Relaxed structures: SnTaO3

Biaxial strain was applied to SnTaO3 in the (100) plane. Positive strain is tensile. Indices refer to the conventional cell of the ordered crystal (C2). The atoms and the rest of the lattice relaxed, so that the only stress is the imposed one.

SnTaO3 (C2), relaxed in r2SCAN (VASP):
{"group": "C2", "cell": {"a": 5.32, "b": 9.185, "c": 7.054, "beta": 103.39}, "sites": [["O", "4c", 0.0492, 0.3266, 0.3336], ["O", "4c", 0.1433, 0.0228, 0.3299], ["O", "4c", 0.1512, 0.6258, 0.3391], ["Sn", "2a", 0, 0.3272, 0], ["Sn", "2a", 0, 0.9923, 0], ["Ta", "2b", 0, 0.1595, 0.5], ["Ta", "2b", 0, 0.4986, 0.5]]}

SnTaO3 (C2), relaxed in PBEsol (VASP):
{"group": "C2", "cell": {"a": 5.311, "b": 9.181, "c": 7.039, "beta": 103.17}, "sites": [["O", "4c", 0.0485, 0.3263, 0.3331], ["O", "4c", 0.1449, 0.0234, 0.329], ["O", "4c", 0.1529, 0.6241, 0.3377], ["Sn", "2a", 0, 0.3295, 0], ["Sn", "2a", 0, 0.9943, 0], ["Ta", "2b", 0, 0.1589, 0.5], ["Ta", "2b", 0, 0.4979, 0.5]]}

SnTaO3 (C2), -0.8% biaxial strain in the (100) plane, relaxed in r2SCAN (VASP):
{"group": "C2", "cell": {"a": 5.341, "b": 9.112, "c": 6.998, "beta": 102.78}, "sites": [["O", "4c", 0.0522, 0.3274, 0.333], ["O", "4c", 0.1452, 0.0214, 0.3304], ["O", "4c", 0.153, 0.6285, 0.3386], ["Sn", "2a", 0, 0.325, 0], ["Sn", "2a", 0, 0.989, 0], ["Ta", "2b", 0, 0.1592, 0.5], ["Ta", "2b", 0, 0.5005, 0.5]]}

SnTaO3 (C2), -0.8% biaxial strain in the (100) plane, relaxed in PBEsol (VASP):
{"group": "C2", "cell": {"a": 5.331, "b": 9.106, "c": 6.982, "beta": 102.54}, "sites": [["O", "4c", 0.0518, 0.3272, 0.3326], ["O", "4c", 0.1468, 0.0221, 0.3294], ["O", "4c", 0.1548, 0.6271, 0.3371], ["Sn", "2a", 0, 0.3265, 0], ["Sn", "2a", 0, 0.9901, 0], ["Ta", "2b", 0, 0.1588, 0.5], ["Ta", "2b", 0, 0.5001, 0.5]]}

SnTaO3 (C2), +0.8% biaxial strain in the (100) plane, relaxed in r2SCAN (VASP):
{"group": "C2", "cell": {"a": 5.294, "b": 9.259, "c": 7.111, "beta": 103.87}, "sites": [["O", "4c", 0.0471, 0.3247, 0.3341], ["O", "4c", 0.1419, 0.0232, 0.33], ["O", "4c", 0.1498, 0.6221, 0.3396], ["Sn", "2a", 0, 0.0033, 0], ["Sn", "2a", 0, 0.3306, 0], ["Ta", "2b", 0, 0.159, 0.5], ["Ta", "2b", 0, 0.4955, 0.5]]}

SnTaO3 (C2), +0.8% biaxial strain in the (100) plane, relaxed in PBEsol (VASP):
{"group": "C2", "cell": {"a": 5.284, "b": 9.253, "c": 7.095, "beta": 103.7}, "sites": [["O", "4c", 0.0459, 0.3245, 0.3335], ["O", "4c", 0.1433, 0.0239, 0.329], ["O", "4c", 0.1514, 0.6203, 0.338], ["Sn", "2a", 0, 0.0052, 0], ["Sn", "2a", 0, 0.3324, 0], ["Ta", "2b", 0, 0.1584, 0.5], ["Ta", "2b", 0, 0.4949, 0.5]]}

SnTaO3 (C2), +1.6% biaxial strain in the (100) plane, relaxed in r2SCAN (VASP):
{"group": "C2", "cell": {"a": 5.273, "b": 9.333, "c": 7.168, "beta": 104.55}, "sites": [["O", "4c", 0.0444, 0.3241, 0.3348], ["O", "4c", 0.14, 0.0246, 0.3296], ["O", "4c", 0.1479, 0.6196, 0.3401], ["Sn", "2a", 0, 0.0064, 0], ["Sn", "2a", 0, 0.3321, 0], ["Ta", "2b", 0, 0.1593, 0.5], ["Ta", "2b", 0, 0.4938, 0.5]]}

SnTaO3 (C2), +1.6% biaxial strain in the (100) plane, relaxed in PBEsol (VASP):
{"group": "C2", "cell": {"a": 5.265, "b": 9.326, "c": 7.152, "beta": 104.44}, "sites": [["O", "4c", 0.0427, 0.3238, 0.3341], ["O", "4c", 0.1413, 0.0254, 0.3286], ["O", "4c", 0.1494, 0.6178, 0.3386], ["Sn", "2a", 0, 0.0083, 0], ["Sn", "2a", 0, 0.334, 0], ["Ta", "2b", 0, 0.1587, 0.5], ["Ta", "2b", 0, 0.4932, 0.5]]}

SnTaO3 (C2), +1.6% biaxial strain in the (100) plane, other dimensions held, relaxed in r2SCAN (VASP):
{"group": "C2", "cell": {"a": 5.324, "b": 9.333, "c": 7.167, "beta": 103.6}, "sites": [["O", "4c", 0.0421, 0.3242, 0.3344], ["O", "4c", 0.1455, 0.0258, 0.3298], ["O", "4c", 0.1538, 0.6187, 0.3413], ["Sn", "2a", 0, 0.0061, 0], ["Sn", "2a", 0, 0.3322, 0], ["Ta", "2b", 0, 0.1584, 0.5], ["Ta", "2b", 0, 0.4943, 0.5]]}

SnTaO3 (C2), +1.6% biaxial strain in the (100) plane, other dimensions held, relaxed in PBEsol (VASP):
{"group": "C2", "cell": {"a": 5.316, "b": 9.326, "c": 7.151, "beta": 103.37}, "sites": [["O", "4c", 0.0403, 0.324, 0.3337], ["O", "4c", 0.1475, 0.0269, 0.3287], ["O", "4c", 0.156, 0.6166, 0.3398], ["Sn", "2a", 0, 0.008, 0], ["Sn", "2a", 0, 0.334, 0], ["Ta", "2b", 0, 0.1578, 0.5], ["Ta", "2b", 0, 0.4937, 0.5]]}
